Relaxed structures: MgNi2O4

In MgNi2O4, the spins of the Ni atoms were started parallel, alternating in sign from one plane of Ni to the next, or absent. Indices refer to the conventional cell of the ordered crystal (Fd-3m). The atoms, the lattice and the sizes of the moments relaxed in each state.

MgNi2O4 (Fd-3m), spins ferromagnetic, unstable to distortion according to a learned potential, relaxed in PBEsol (VASP):
{"group": "Fd-3m", "origin": 2, "cell": {"a": 8.188}, "sites": [["Mg", "8b", 0.125, 0.125, 0.625], ["Ni", "16c", 0, 0, 0], ["O", "32e", 0.0139, 0.0139, 0.2361]]}

MgNi2O4 (started in Fd-3m), spins alternating (001) planes, relaxed in PBEsol (VASP):
{"group": "I4_1/amd", "origin": 2, "cell": {"a": 5.893, "c": 7.892}, "sites": [["Mg", "4a", 0, 0.25, 0.875], ["Ni", "8d", 0, 0, 0.5], ["O", "16h", 0, 0.0311, 0.2598]]}

MgNi2O4 (Fd-3m), no spin, relaxed in PBEsol (VASP):
{"group": "Fd-3m", "origin": 2, "cell": {"a": 8.181}, "sites": [["Mg", "8a", 0.125, 0.125, 0.125], ["Ni", "16d", 0, 0, 0.5], ["O", "32e", 0.014, 0.014, 0.736]]}
